Crystal record: Y2ScAlN4 (Pmm2)

Y2ScAlN4 was built from In2GaAlN4 (Pmm2; itself made from AlN by substitution) by replacing In by Y, then replacing Ga by Sc.

Method
We optimised the atoms and lattice with plane-wave PBE in VASP, keeping the symmetry. We then ran r2SCAN (GPAW) and LDA (GPAW) on the result. For comparison we relaxed it with the machine-learned potential PET-OMAD-S.

Computing times, on virtual CPUs of a shared server
Method | k-points | One run
PBE (VASP) | 10×8×6 | not given
LDA (GPAW) | 10×8×6 | 25 min on 4 CPUs
r2SCAN (GPAW) | 10×8×6 | 10 min on 8 CPUs
PET-OMAD-S | n/a | under 1 s on 1 CPU
One run is the wall time to compute the 8-atom cell from scratch, at fixed geometry with those k-points, plus any analysis of its bands, orbitals and charges, which differs between methods.

A machine-learned potential finds that this structure, once disturbed, distorts and gains at least 33 meV per atom.

Structure
data_Y2ScAlN4
_symmetry_space_group_name_H-M 'Pmm2'
_symmetry_Int_Tables_number 25
_cell_length_a 3.678
_cell_length_b 4.754
_cell_length_c 6.651
_cell_angle_alpha 90
_cell_angle_beta 90
_cell_angle_gamma 90
loop_
_atom_site_label
_atom_site_fract_x
_atom_site_fract_y
_atom_site_fract_z
N1 0 0.5 0.6505
N2 0.5 0 0.8665
N3 0.5 0.5 0.1835
N4 0 0 0.3004
Al1 0.5 0 0.1648
Sc1 0 0.5 0.3261
Y1 0 0 0.6549
Y2 0.5 0.5 0.8534

Y has 5 N at 2.20 to 2.38 Å; Sc has 5 N at 2.07 to 2.38 Å; Al has 5 N at 1.98 to 2.38 Å.

Properties
Band gap (eV): PBE gives 0.78, r2SCAN gives 1.16, LDA gives 0.68
Formation energy (eV/atom): PBE gives −1.429, PET-OMAD-S gives −1.557
Volume per atom (Å³): PBE gives 14.54, PET-OMAD-S gives 14.13
Harmonic-mean electron mass (m_e): PBE gives 0.453
Harmonic-mean hole mass (m_e): PBE gives 0.36

In PBE the gap is indirect; the valence edge is mainly N p; the conduction edge is mainly Y d and Sc d.

Stability
At 0 K, PET-OMAD-S finds it unstable, with imaginary vibration at the zone centre (down to 280i cm⁻¹).